Relaxed structures from a DFT study of H on O's site in Al2O3 (R-3c)

They can include metastable forms and reference structures, such as a clean host or a free molecule. Learned potentials proposed many of the starting structures, and made any amorphous part.

A periodic cell (Al76HO113, charge -1), relaxed in r2SCAN:
190
Lattice="7.1392 9.6176 4.3319 11.8987 -1.3739 -4.3319 -4.7595 10.9915 -4.3319" pbc="T T T"
O 7.844 8.104 -7.613
O 5.503 9.729 -7.569
O 8.088 10.994 -7.528
Al 7.177 9.571 -6.668
Al 4.763 10.979 -6.256
Al 7.118 6.868 -6.246
Al 9.625 11.103 -6.243
O 11.375 10.97 -5.501
O 8.795 4.236 -5.414
O 6.203 5.483 -5.412
O 10.976 5.511 -5.411
O 3.989 6.729 -5.402
O 8.779 6.758 -5.42
O 6.253 8.276 -5.434
O 1.64 8.355 -5.41
O 11.117 8.418 -5.434
O 3.812 9.62 -5.408
O 1.645 10.886 -5.415
O 6.396 10.884 -5.4
O 4.033 12.477 -5.419
O 8.782 12.565 -5.438
O 6.219 13.738 -5.412
O 10.99 13.763 -5.41
O 8.793 15.036 -5.417
Al 9.295 8.539 -4.859
H 9.439 10.34 -4.92
Al 7.151 4.126 -4.572
Al 11.884 4.129 -4.565
Al -0.007 8.247 -4.562
Al 4.688 8.217 -4.56
Al 2.387 12.371 -4.579
Al 7.15 12.356 -4.574
Al 11.945 12.396 -4.57
Al 9.525 16.498 -4.568
Al 11.908 1.366 -4.067
Al 4.75 5.484 -4.087
Al 9.527 5.573 -4.076
Al -2.389 9.624 -4.084
Al 2.366 9.629 -4.088
Al 7.071 9.555 -4.125
Al 11.88 9.624 -4.101
Al 4.769 13.741 -4.095
Al 9.521 13.745 -4.098
Al 11.908 17.866 -4.078
O 12.626 2.872 -3.253
O 12.822 8.249 -3.253
O 3.115 11.107 -3.25
O 7.854 11.083 -3.274
O 0.954 12.374 -3.278
O 10.448 12.363 -3.263
O 3.123 13.633 -3.251
O -1.635 13.668 -3.257
O 12.806 16.466 -3.262
O 8.063 0 -3.246
O 10.251 1.264 -3.243
O 7.871 2.859 -3.247
O 5.678 4.116 -3.25
O 10.437 4.133 -3.249
O 3.097 5.378 -3.243
O 7.86 5.388 -3.249
O 12.632 5.387 -3.24
O 10.268 6.941 -3.176
O 0.715 6.986 -3.244
O 5.459 6.965 -3.226
O 3.271 8.242 -3.241
O 8.029 8.242 -3.221
O -1.466 8.254 -3.243
O 0.721 9.515 -3.244
O 5.453 9.492 -3.244
O 10.275 9.493 -3.205
O -1.648 11.119 -3.226
O 12.639 11.104 -3.241
O 5.679 12.367 -3.244
O 7.87 13.627 -3.244
O 12.638 13.63 -3.246
O 5.491 15.225 -3.244
O 10.242 15.222 -3.247
O 15.005 15.217 -3.246
O 8.061 16.491 -3.239
O 10.249 17.751 -3.242
Al 4.756 2.748 -2.409
Al 9.524 2.756 -2.409
Al 14.272 2.79 -2.406
Al -2.389 6.873 -2.391
Al 2.357 6.867 -2.4
Al 7.129 6.869 -2.401
Al 11.896 6.877 -2.401
Al 0.03 11.019 -2.41
Al 4.761 10.988 -2.404
Al 9.513 10.974 -2.441
Al 14.282 10.991 -2.401
Al 2.392 15.115 -2.404
Al 7.137 15.11 -2.404
Al 11.889 15.108 -2.401
Al 9.516 19.237 -2.401
Al 9.532 8.221 -2.002
Al 4.756 0.004 -1.924
Al 2.376 4.122 -1.921
Al 7.142 4.128 -1.93
Al 11.893 4.13 -1.921
Al 4.752 8.241 -1.918
Al 14.278 8.249 -1.924
Al -0.03 8.275 -1.906
Al 2.39 12.37 -1.924
Al 7.139 12.356 -1.934
Al 11.899 12.354 -1.926
Al 16.663 12.369 -1.917
Al 0.01 16.498 -1.924
Al 4.768 16.492 -1.925
Al 9.502 16.482 -1.925
O 4.029 1.49 -1.074
O 1.459 2.747 -1.068
O 6.221 2.756 -1.09
O -0.727 4.009 -1.076
O 4.032 4.016 -1.085
O 8.791 4.016 -1.082
O 1.642 5.609 -1.079
O 6.405 5.604 -1.077
O 15.933 5.615 -1.082
O 3.823 6.874 -1.078
O 8.589 6.869 -1.074
O 13.365 6.877 -1.078
O 1.631 8.139 -1.077
O 6.398 8.129 -1.069
O 11.177 8.128 -1.066
O 15.931 8.136 -1.077
O 4.029 9.726 -1.075
O 8.792 9.723 -1.09
O 13.552 9.73 -1.076
O 1.49 10.974 -1.09
O 6.219 10.985 -1.084
O 10.978 10.994 -1.077
O 15.743 10.99 -1.077
O 8.787 12.25 -1.094
O 4.038 12.254 -1.079
O 13.555 12.255 -1.079
O 6.412 13.846 -1.081
O 11.162 13.836 -1.084
O 1.696 13.872 -1.078
O 3.857 15.122 -1.079
O 8.588 15.107 -1.078
O 1.661 16.378 -1.087
O 6.412 16.377 -1.076
O 4.034 17.975 -1.087
O 6.214 19.243 -1.073
O 11.185 5.596 -1.049
Al 2.379 1.376 -0.219
Al 4.757 5.504 -0.239
Al 9.521 5.504 -0.242
Al 2.379 9.618 -0.232
Al 7.149 9.613 -0.248
Al 11.894 9.614 -0.243
Al 16.667 9.615 -0.23
Al 4.766 13.739 -0.236
Al 9.512 13.73 -0.241
Al 2.379 17.857 -0.242
Al 4.776 2.759 0.235
Al 2.372 6.878 0.243
Al 7.147 6.871 0.241
Al 11.898 6.875 0.241
Al 4.765 10.989 0.242
Al 9.517 10.983 0.223
Al 14.279 10.993 0.243
Al 2.4 15.116 0.245
Al 7.137 15.113 0.247
O 5.496 4.239 1.084
O 3.306 5.511 1.081
O 8.066 5.496 1.087
O 5.492 6.762 1.085
O 10.252 6.76 1.092
O 3.112 8.358 1.087
O 7.869 8.358 1.089
O 12.629 8.357 1.091
O 5.686 9.621 1.089
O 10.44 9.62 1.09
O 3.118 10.882 1.091
O 7.87 10.881 1.086
O 12.628 10.88 1.086
O 5.493 12.474 1.088
O 10.24 12.472 1.085
O 3.312 13.736 1.089
O 8.058 13.734 1.088
O 5.491 15.004 1.09
Al 4.763 8.248 1.932
Al 9.521 8.245 1.928
Al 7.139 12.363 1.936
Al 7.143 9.618 2.41
O 6.216 8.244 3.246
O 8.792 9.511 3.261
O 6.421 11.101 3.261

A periodic cell (Al32HO47, atomic moments summing to 0.4 μB), relaxed in r2SCAN:
80
Lattice="-4.7595 -8.2436 0 -9.5189 0 0 -4.7595 -2.7479 -8.6638" pbc="T T T"
Al -9.53 -8.26 -8.425
Al -14.291 -8.25 -8.423
Al -11.919 -4.127 -8.407
Al -7.153 -4.141 -8.442
O -13.373 -9.627 -7.588
O -8.611 -9.645 -7.556
O -15.934 -8.381 -7.579
O -11.187 -8.355 -7.59
O -13.56 -6.756 -7.58
O -8.795 -6.779 -7.586
O -10.981 -5.503 -7.586
O -6.233 -5.512 -7.588
O -8.788 -4.254 -7.597
O -11.163 -2.656 -7.583
O -6.46 -2.639 -7.603
O -13.565 -4.212 -7.543
Al -11.907 -6.865 -6.742
Al -7.14 -6.906 -6.74
Al -9.509 -2.779 -6.733
Al -4.868 -2.733 -6.749
Al -11.955 -9.596 -6.262
Al -14.293 -5.493 -6.251
Al -9.507 -5.528 -6.27
Al -16.621 -9.693 -6.219
H -3.713 -2.697 -5.467
O -14.943 -9.72 -5.418
O -10.344 -9.701 -5.411
O -7.872 -8.19 -5.413
O -12.645 -8.106 -5.417
O -15.208 -6.882 -5.415
O -10.448 -6.877 -5.419
O -7.873 -5.656 -5.417
O -12.628 -5.583 -5.421
O -10.156 -4.053 -5.406
O -5.562 -4.042 -5.418
O -8.054 -2.755 -5.415
Al -9.538 -8.26 -4.585
Al -14.276 -8.234 -4.565
Al -7.186 -4.157 -4.571
Al -11.824 -4.095 -4.599
Al -11.905 -6.859 -4.095
Al -7.148 -6.893 -4.091
Al -4.863 -2.763 -4.105
Al -9.501 -2.738 -4.09
O -8.801 -6.998 -3.253
O -11.172 -5.381 -3.252
O -3.843 -4.094 -3.301
O -4.045 -1.3 -3.295
O -6.222 -8.254 -3.248
O -10.989 -8.242 -3.243
O -13.556 -6.972 -3.249
O -6.424 -5.398 -3.248
O -8.605 -4.133 -3.24
O -11.136 -2.86 -3.219
O -6.451 -2.868 -3.232
O -8.789 -1.255 -3.236
Al -9.527 -5.508 -2.405
Al -4.765 -5.486 -2.421
Al -7.151 -1.37 -2.391
Al -2.396 -1.385 -2.423
Al -14.288 -8.246 -1.919
Al -9.536 -8.248 -1.934
Al -11.9 -4.126 -1.937
Al -7.156 -4.127 -1.92
O -12.639 -8.358 -1.069
O -7.886 -8.369 -1.107
O -10.261 -6.767 -1.086
O -5.498 -6.766 -1.079
O -12.829 -5.5 -1.092
O -8.073 -5.504 -1.083
O -10.257 -4.246 -1.076
O -5.495 -4.239 -1.094
O -7.885 -2.639 -1.065
O -3.122 -2.649 -1.099
O -10.45 -1.377 -1.074
O -5.691 -1.381 -1.093
Al -7.158 -6.881 -0.252
Al -4.772 -2.755 -0.251
Al -11.907 -6.874 -0.229
Al -9.538 -2.758 -0.233

A periodic cell (Al32HO47, charge +1), relaxed in HSE06:
80
Lattice="-4.7595 -8.2436 0 -9.5189 0 0 -4.7595 -2.7479 -8.6638" pbc="T T T"
Al -14.268 -8.228 -8.417
Al -9.519 -8.237 -8.413
Al -11.893 -4.114 -8.406
Al -7.156 -4.125 -8.43
O -13.362 -9.605 -7.572
O -11.164 -8.359 -7.565
O -15.928 -8.327 -7.594
O -8.787 -6.754 -7.575
O -13.544 -6.736 -7.569
O -10.973 -5.492 -7.572
O -6.205 -5.468 -7.568
O -8.795 -4.23 -7.574
O -11.178 -2.62 -7.554
O -6.449 -2.629 -7.59
O -8.587 -9.63 -7.544
O -13.532 -4.194 -7.537
Al -4.843 -2.735 -6.805
Al -11.89 -6.865 -6.733
Al -7.132 -6.837 -6.737
Al -9.51 -2.746 -6.734
Al -11.909 -9.604 -6.251
Al -16.598 -9.539 -6.317
Al -9.517 -5.496 -6.253
Al -14.259 -5.485 -6.241
O -10.193 -9.765 -5.417
O -15.009 -9.724 -5.41
O -12.622 -8.126 -5.403
O -7.854 -8.142 -5.415
O -15.195 -6.855 -5.409
O -10.435 -6.873 -5.406
O -12.611 -5.589 -5.4
O -7.86 -5.606 -5.411
O -10.251 -4.007 -5.405
O -5.435 -3.968 -5.398
H -12.702 -2.744 -5.409
O -8.055 -2.743 -5.407
Al -14.278 -8.233 -4.562
Al -9.501 -8.244 -4.574
Al -7.149 -4.125 -4.564
Al -11.838 -4.188 -4.498
Al -11.891 -6.893 -4.078
Al -7.13 -6.866 -4.081
Al -9.51 -2.739 -4.08
Al -4.841 -2.752 -4.011
O -6.406 -5.37 -3.25
O -3.828 -4.101 -3.27
O -11.175 -2.864 -3.26
O -4.015 -1.291 -3.278
O -10.964 -8.262 -3.247
O -6.213 -8.238 -3.243
O -13.545 -6.974 -3.24
O -8.784 -6.991 -3.246
O -11.17 -5.401 -3.221
O -8.602 -4.124 -3.242
O -6.448 -2.855 -3.224
O -8.795 -1.253 -3.24
Al -9.509 -5.502 -2.398
Al -4.761 -5.494 -2.401
Al -7.155 -1.361 -2.383
Al -2.375 -1.372 -2.41
Al -14.284 -8.236 -1.917
Al -9.521 -8.242 -1.919
Al -11.892 -4.116 -1.888
Al -7.149 -4.114 -1.905
O -7.872 -8.361 -1.09
O -12.629 -8.349 -1.072
O -10.243 -6.757 -1.078
O -5.488 -6.755 -1.068
O -12.825 -5.491 -1.076
O -8.062 -5.491 -1.076
O -10.242 -4.227 -1.073
O -5.487 -4.229 -1.083
O -7.874 -2.624 -1.06
O -3.111 -2.634 -1.079
O -10.444 -1.369 -1.075
O -5.683 -1.368 -1.075
Al -11.892 -6.865 -0.265
Al -7.15 -6.867 -0.246
Al -9.522 -2.74 -0.233
Al -4.765 -2.745 -0.233

A periodic cell (Al32HO47, net moment 1 μB), relaxed in HSE06:
80
Lattice="-4.7595 -8.2436 0 -9.5189 0 0 -4.7595 -2.7479 -8.6638" pbc="T T T"
Al -14.278 -8.23 -8.413
Al -9.537 -8.189 -8.446
Al -11.893 -4.108 -8.419
Al -7.142 -4.104 -8.414
O -8.623 -9.556 -7.71
O -13.357 -9.605 -7.576
O -15.932 -8.326 -7.588
O -11.173 -8.345 -7.577
O -13.545 -6.736 -7.573
O -8.788 -6.724 -7.58
O -10.975 -5.479 -7.568
O -6.203 -5.464 -7.57
O -13.526 -4.202 -7.553
O -8.795 -4.209 -7.57
O -11.171 -2.618 -7.601
O -6.412 -2.614 -7.584
Al -4.735 -2.658 -6.795
Al -11.894 -6.863 -6.732
Al -7.13 -6.835 -6.737
Al -9.535 -2.728 -6.733
Al -16.683 -9.564 -6.315
Al -11.894 -9.619 -6.252
Al -14.26 -5.466 -6.242
Al -9.517 -5.482 -6.246
O -15.027 -9.732 -5.415
O -10.216 -9.74 -5.413
O -12.623 -8.142 -5.41
O -7.865 -8.079 -5.427
O -15.191 -6.851 -5.411
O -10.435 -6.872 -5.409
O -12.617 -5.632 -5.393
O -7.858 -5.581 -5.413
O -10.26 -4.008 -5.395
O -5.439 -3.979 -5.397
O -8.063 -2.742 -5.41
H -12.775 -2.985 -5.115
Al -9.498 -8.254 -4.581
Al -14.285 -8.245 -4.578
Al -7.128 -4.105 -4.57
Al -11.874 -4.206 -4.475
Al -11.894 -6.904 -4.085
Al -7.134 -6.857 -4.091
Al -9.525 -2.749 -4.084
Al -4.744 -2.807 -4.044
O -10.958 -8.26 -3.25
O -6.216 -8.245 -3.256
O -4.003 -1.288 -3.28
O -13.546 -6.994 -3.245
O -8.784 -6.986 -3.243
O -11.163 -5.412 -3.227
O -6.41 -5.372 -3.25
O -3.845 -4.155 -3.157
O -8.595 -4.119 -3.24
O -11.155 -2.876 -3.208
O -6.409 -2.86 -3.239
O -8.793 -1.264 -3.25
Al -9.509 -5.497 -2.396
Al -4.768 -5.52 -2.394
Al -7.141 -1.374 -2.405
Al -2.37 -1.374 -2.404
Al -14.28 -8.242 -1.929
Al -9.515 -8.239 -1.925
Al -11.905 -4.111 -1.878
Al -7.142 -4.115 -1.918
O -12.623 -8.357 -1.099
O -7.867 -8.351 -1.086
O -10.244 -6.752 -1.084
O -5.51 -6.748 -1.11
O -12.823 -5.482 -1.09
O -8.065 -5.487 -1.078
O -10.244 -4.229 -1.067
O -5.501 -4.218 -1.062
O -7.868 -2.628 -1.075
O -3.105 -2.617 -1.062
O -10.438 -1.361 -1.072
O -5.676 -1.369 -1.088
Al -11.91 -6.854 -0.272
Al -7.143 -6.859 -0.244
Al -9.516 -2.737 -0.232
Al -4.759 -2.724 -0.228

A periodic cell (Al32HO47, charge -1), relaxed in HSE06:
80
Lattice="-4.7595 -8.2436 0 -9.5189 0 0 -4.7595 -2.7479 -8.6638" pbc="T T T"
Al -7.138 -4.131 -8.505
Al -14.29 -8.258 -8.417
Al -9.522 -8.255 -8.421
Al -11.905 -4.13 -8.413
O -13.339 -9.631 -7.601
O -8.61 -9.622 -7.559
O -15.925 -8.364 -7.573
O -11.169 -8.362 -7.582
O -13.552 -6.773 -7.584
O -8.804 -6.752 -7.605
O -10.985 -5.511 -7.583
O -6.227 -5.509 -7.606
O -13.562 -4.264 -7.596
O -8.789 -4.238 -7.61
O -11.182 -2.657 -7.558
O -6.402 -2.651 -7.599
Al -7.15 -6.894 -6.767
Al -9.518 -2.751 -6.76
Al -11.904 -6.882 -6.737
Al -4.741 -2.775 -6.74
Al -11.895 -9.637 -6.275
Al -14.291 -5.511 -6.274
Al -9.523 -5.498 -6.273
Al -16.712 -9.704 -6.002
O -14.889 -9.733 -5.465
O -7.936 -8.043 -5.462
O -10.243 -9.743 -5.412
O -12.615 -8.143 -5.424
O -15.208 -6.878 -5.427
O -10.453 -6.865 -5.419
O -12.644 -5.63 -5.421
O -7.876 -5.595 -5.429
O -10.251 -4.015 -5.427
O -5.514 -4.034 -5.427
O -8.041 -2.771 -5.428
Al -11.971 -4.056 -4.658
Al -14.264 -8.244 -4.581
Al -9.546 -8.236 -4.56
Al -7.151 -4.137 -4.581
H -12.023 -1.565 -4.381
Al -11.907 -6.855 -4.089
Al -7.153 -6.864 -4.116
Al -9.505 -2.767 -4.107
Al -4.794 -2.767 -4.104
O -13.548 -6.978 -3.252
O -6.412 -5.388 -3.259
O -8.594 -4.145 -3.258
O -3.847 -4.121 -3.253
O -6.431 -2.87 -3.254
O -8.793 -1.267 -3.25
O -11.01 -8.232 -3.247
O -6.186 -8.186 -3.24
O -8.8 -6.989 -3.248
O -11.183 -5.411 -3.242
O -11.091 -2.976 -3.192
O -4.175 -1.269 -3.192
Al -2.399 -1.406 -2.626
Al -9.536 -5.51 -2.408
Al -4.763 -5.506 -2.404
Al -7.15 -1.372 -2.404
Al -14.287 -8.253 -1.917
Al -9.535 -8.255 -1.902
Al -11.886 -4.149 -1.932
Al -7.15 -4.133 -1.935
O -12.637 -8.361 -1.065
O -7.868 -8.361 -1.11
O -10.255 -6.779 -1.063
O -5.489 -6.76 -1.082
O -12.826 -5.51 -1.073
O -8.063 -5.509 -1.093
O -10.239 -4.267 -1.072
O -5.5 -4.242 -1.095
O -7.875 -2.651 -1.091
O -3.12 -2.651 -1.122
O -10.44 -1.39 -1.107
O -5.712 -1.384 -1.069
Al -7.144 -6.888 -0.256
Al -9.53 -2.762 -0.261
Al -4.757 -2.757 -0.26
Al -11.901 -6.876 -0.159

A periodic cell (Al32HO47, charge -2, net moment 1 μB), relaxed in HSE06:
80
Lattice="-4.7595 -8.2436 0 -9.5189 0 0 -4.7595 -2.7479 -8.6638" pbc="T T T"
Al -9.546 -8.205 -8.468
Al -14.289 -8.227 -8.442
Al -11.909 -4.086 -8.407
Al -7.138 -4.114 -8.411
O -8.698 -9.579 -7.753
O -15.902 -8.279 -7.691
O -11.086 -2.632 -7.72
O -13.373 -9.601 -7.574
O -11.2 -8.323 -7.61
O -13.546 -6.743 -7.598
O -8.798 -6.749 -7.583
O -10.978 -5.481 -7.577
O -6.23 -5.5 -7.584
O -13.587 -4.239 -7.627
O -8.785 -4.227 -7.584
O -6.432 -2.611 -7.587
Al -7.128 -6.976 -6.75
Al -4.753 -2.649 -6.785
Al -11.909 -6.852 -6.741
Al -9.577 -2.737 -6.739
Al -11.946 -9.598 -6.266
Al -14.295 -5.48 -6.282
Al -9.474 -5.511 -6.257
H -12.049 -3.488 -6.062
Al -12.198 -1.83 -5.639
O -15.067 -9.799 -5.38
O -10.381 -9.637 -5.393
O -12.68 -8.131 -5.427
O -7.888 -8.146 -5.389
O -15.202 -6.889 -5.428
O -10.458 -6.862 -5.424
O -12.658 -5.66 -5.401
O -7.829 -5.62 -5.422
O -5.469 -3.999 -5.436
O -8.054 -2.734 -5.417
O -10.087 -4.083 -5.339
Al -14.319 -8.273 -4.587
Al -9.548 -8.231 -4.566
Al -11.851 -4.161 -4.597
Al -7.104 -4.102 -4.587
Al -11.93 -6.877 -4.095
Al -7.152 -6.865 -4.112
Al -9.49 -2.773 -4.079
Al -4.674 -2.694 -4.149
O -6.232 -8.249 -3.259
O -13.57 -6.989 -3.255
O -8.794 -6.946 -3.256
O -11.17 -5.39 -3.263
O -6.396 -5.377 -3.269
O -6.384 -2.849 -3.264
O -8.789 -1.26 -3.255
O -11.001 -8.21 -3.239
O -8.555 -4.123 -3.237
O -3.827 -4.131 -3.247
O -4.083 -1.189 -3.162
O -11.086 -2.87 -3.15
Al -9.519 -5.484 -2.408
Al -4.75 -5.491 -2.424
Al -7.13 -1.367 -2.406
Al -2.394 -1.374 -2.403
Al -14.272 -8.227 -1.922
Al -9.54 -8.214 -1.9
Al -11.895 -4.118 -1.934
Al -7.13 -4.107 -1.945
O -12.629 -8.351 -1.099
O -7.877 -8.338 -1.067
O -10.244 -6.724 -1.11
O -5.537 -6.735 -1.143
O -12.829 -5.474 -1.12
O -8.053 -5.482 -1.09
O -10.222 -4.212 -1.115
O -5.494 -4.209 -1.089
O -7.866 -2.633 -1.099
O -3.113 -2.625 -1.08
O -5.689 -1.382 -1.1
O -10.453 -1.344 -1.075
Al -9.52 -2.734 -0.255
Al -7.149 -6.855 -0.243
Al -4.766 -2.721 -0.238
Al -11.906 -6.831 -0.123

A periodic cell (Al32HO47, charge -3), relaxed in HSE06:
80
Lattice="-4.7595 -8.2436 0 -9.5189 0 0 -4.7595 -2.7479 -8.6638" pbc="T T T"
Al -9.559 -8.175 -8.491
Al -14.291 -8.231 -8.436
Al -11.912 -4.084 -8.404
Al -7.125 -4.104 -8.406
O -8.738 -9.563 -7.873
O -11.04 -2.643 -7.776
O -15.904 -8.284 -7.687
O -13.599 -4.273 -7.662
O -13.365 -9.6 -7.571
O -11.2 -8.314 -7.613
O -13.546 -6.753 -7.594
O -8.799 -6.744 -7.581
O -10.978 -5.481 -7.579
O -6.239 -5.509 -7.582
O -8.778 -4.225 -7.583
O -6.414 -2.601 -7.577
Al -4.663 -2.601 -6.818
Al -7.133 -6.992 -6.737
Al -11.914 -6.853 -6.738
Al -9.581 -2.733 -6.739
Al -11.935 -9.607 -6.26
Al -14.3 -5.471 -6.29
Al -9.471 -5.508 -6.256
H -12.138 -3.49 -6.149
Al -12.222 -1.923 -5.554
O -15.055 -9.803 -5.382
O -10.416 -9.61 -5.35
O -12.682 -8.129 -5.431
O -7.894 -8.124 -5.366
O -15.201 -6.891 -5.428
O -10.459 -6.855 -5.422
O -12.662 -5.662 -5.405
O -7.829 -5.613 -5.42
O -10.091 -4.08 -5.354
O -5.463 -4.019 -5.415
O -8.052 -2.74 -5.416
Al -14.32 -8.279 -4.593
Al -9.551 -8.233 -4.56
Al -11.87 -4.142 -4.606
Al -7.093 -4.099 -4.587
Al -4.638 -2.712 -4.164
Al -11.931 -6.87 -4.096
Al -7.159 -6.866 -4.11
Al -9.499 -2.775 -4.072
O -6.231 -8.255 -3.262
O -13.571 -6.993 -3.26
O -11.167 -5.381 -3.27
O -6.401 -5.382 -3.267
O -6.383 -2.856 -3.262
O -8.78 -1.256 -3.261
O -11.007 -8.192 -3.226
O -8.796 -6.937 -3.246
O -8.553 -4.129 -3.241
O -3.848 -4.148 -3.2
O -4.096 -1.175 -3.148
O -10.99 -2.867 -3.021
Al -9.521 -5.48 -2.403
Al -4.753 -5.502 -2.424
Al -7.125 -1.369 -2.412
Al -2.394 -1.39 -2.421
Al -7.131 -4.109 -1.953
Al -14.273 -8.229 -1.922
Al -9.542 -8.21 -1.893
Al -11.892 -4.113 -1.934
O -5.561 -6.728 -1.179
O -12.626 -8.362 -1.111
O -7.88 -8.334 -1.059
O -10.242 -6.718 -1.112
O -12.821 -5.465 -1.131
O -8.049 -5.482 -1.089
O -10.217 -4.234 -1.087
O -5.503 -4.2 -1.081
O -7.868 -2.642 -1.109
O -3.114 -2.619 -1.073
O -5.688 -1.392 -1.111
O -10.452 -1.322 -1.052
Al -9.523 -2.74 -0.265
Al -7.145 -6.855 -0.24
Al -4.762 -2.709 -0.237
Al -11.911 -6.829 -0.118

A periodic cell (Al32HO47, charge +1), relaxed in DD-RSH-CAM:
80
Lattice="-4.7595 -8.2436 0 -9.5189 0 0 -4.7595 -2.7479 -8.6638" pbc="T T T"
Al -14.268 -8.227 -8.417
Al -9.522 -8.233 -8.415
Al -11.897 -4.111 -8.404
Al -7.157 -4.123 -8.434
O -13.361 -9.606 -7.574
O -11.167 -8.359 -7.564
O -15.929 -8.326 -7.593
O -13.545 -6.733 -7.567
O -8.788 -6.749 -7.575
O -10.972 -5.489 -7.571
O -6.203 -5.465 -7.569
O -8.795 -4.231 -7.574
O -11.173 -2.612 -7.561
O -6.447 -2.625 -7.591
O -8.586 -9.625 -7.549
O -13.539 -4.192 -7.539
Al -4.844 -2.731 -6.804
Al -11.889 -6.863 -6.73
Al -7.132 -6.83 -6.736
Al -9.511 -2.748 -6.732
Al -11.914 -9.603 -6.253
Al -16.59 -9.53 -6.328
Al -9.518 -5.497 -6.255
Al -14.256 -5.482 -6.241
O -10.197 -9.766 -5.415
O -15.005 -9.721 -5.415
O -12.621 -8.125 -5.403
O -7.849 -8.138 -5.419
O -15.195 -6.855 -5.41
O -10.436 -6.875 -5.404
O -12.608 -5.595 -5.395
O -7.861 -5.607 -5.412
O -10.247 -4.011 -5.4
O -5.439 -3.967 -5.399
H -12.689 -2.744 -5.408
O -8.058 -2.743 -5.407
Al -14.277 -8.233 -4.56
Al -9.497 -8.248 -4.574
Al -7.154 -4.127 -4.561
Al -11.83 -4.199 -4.487
Al -11.892 -6.899 -4.079
Al -7.13 -6.866 -4.084
Al -9.511 -2.737 -4.083
Al -4.844 -2.755 -4.011
O -3.826 -4.103 -3.266
O -11.171 -2.872 -3.254
O -4.021 -1.292 -3.275
O -10.962 -8.263 -3.247
O -6.213 -8.239 -3.245
O -13.546 -6.978 -3.239
O -8.784 -6.994 -3.247
O -11.17 -5.401 -3.221
O -6.409 -5.368 -3.25
O -8.601 -4.123 -3.241
O -6.446 -2.858 -3.223
O -8.795 -1.252 -3.24
Al -9.508 -5.503 -2.397
Al -4.762 -5.496 -2.4
Al -7.156 -1.363 -2.381
Al -2.377 -1.375 -2.41
Al -14.287 -8.238 -1.92
Al -9.523 -8.242 -1.919
Al -11.893 -4.116 -1.883
Al -7.15 -4.114 -1.906
O -12.629 -8.351 -1.075
O -7.873 -8.362 -1.091
O -10.243 -6.754 -1.08
O -5.488 -6.753 -1.069
O -12.829 -5.491 -1.075
O -8.065 -5.491 -1.075
O -10.242 -4.231 -1.071
O -5.487 -4.231 -1.083
O -7.874 -2.622 -1.06
O -3.111 -2.633 -1.076
O -10.446 -1.37 -1.076
O -5.687 -1.368 -1.074
Al -11.893 -6.867 -0.269
Al -7.15 -6.868 -0.245
Al -9.523 -2.74 -0.232
Al -4.768 -2.744 -0.231

A periodic cell (Al32HO47, net moment 1 μB), relaxed in DD-RSH-CAM:
80
Lattice="-4.7595 -8.2436 0 -9.5189 0 0 -4.7595 -2.7479 -8.6638" pbc="T T T"
Al -14.277 -8.227 -8.416
Al -9.537 -8.187 -8.448
Al -11.894 -4.103 -8.417
Al -7.142 -4.102 -8.418
O -8.622 -9.549 -7.717
O -13.358 -9.603 -7.579
O -15.931 -8.321 -7.588
O -11.175 -8.343 -7.58
O -13.546 -6.733 -7.573
O -8.789 -6.719 -7.581
O -10.974 -5.477 -7.568
O -6.201 -5.46 -7.57
O -13.531 -4.198 -7.556
O -8.794 -4.21 -7.572
O -11.164 -2.608 -7.609
O -6.413 -2.609 -7.587
Al -4.739 -2.65 -6.802
Al -11.894 -6.862 -6.73
Al -7.131 -6.826 -6.735
Al -9.533 -2.73 -6.731
Al -11.898 -9.616 -6.257
Al -16.668 -9.546 -6.327
Al -14.256 -5.462 -6.242
Al -9.518 -5.483 -6.248
O -15.015 -9.727 -5.421
O -10.218 -9.741 -5.419
O -12.622 -8.141 -5.41
O -7.861 -8.071 -5.429
O -10.434 -6.875 -5.41
O -15.192 -6.849 -5.412
O -12.615 -5.639 -5.389
O -7.858 -5.58 -5.413
O -10.254 -4.011 -5.392
O -5.445 -3.979 -5.394
O -8.061 -2.741 -5.41
H -12.778 -3.018 -5.093
Al -9.495 -8.259 -4.582
Al -14.284 -8.244 -4.576
Al -7.133 -4.107 -4.566
Al -11.864 -4.22 -4.464
Al -11.893 -6.91 -4.088
Al -7.135 -6.856 -4.093
Al -9.525 -2.749 -4.087
Al -4.748 -2.814 -4.039
O -10.957 -8.263 -3.251
O -6.215 -8.246 -3.258
O -4.007 -1.29 -3.276
O -13.546 -6.998 -3.245
O -8.784 -6.99 -3.244
O -11.163 -5.415 -3.227
O -6.411 -5.372 -3.247
O -8.595 -4.119 -3.238
O -11.153 -2.882 -3.204
O -6.41 -2.864 -3.237
O -8.794 -1.264 -3.25
O -3.846 -4.162 -3.15
Al -9.51 -5.499 -2.395
Al -4.766 -5.522 -2.391
Al -7.142 -1.375 -2.402
Al -2.372 -1.377 -2.405
Al -14.281 -8.243 -1.934
Al -9.518 -8.238 -1.926
Al -11.908 -4.111 -1.876
Al -7.144 -4.114 -1.918
O -12.623 -8.36 -1.101
O -7.868 -8.352 -1.088
O -10.245 -6.749 -1.086
O -5.51 -6.747 -1.113
O -12.823 -5.481 -1.089
O -8.068 -5.487 -1.079
O -10.244 -4.23 -1.065
O -5.502 -4.221 -1.06
O -7.867 -2.625 -1.072
O -3.106 -2.615 -1.06
O -10.439 -1.36 -1.073
O -5.679 -1.369 -1.086
Al -11.914 -6.854 -0.277
Al -7.144 -6.859 -0.244
Al -9.517 -2.736 -0.231
Al -4.762 -2.724 -0.225
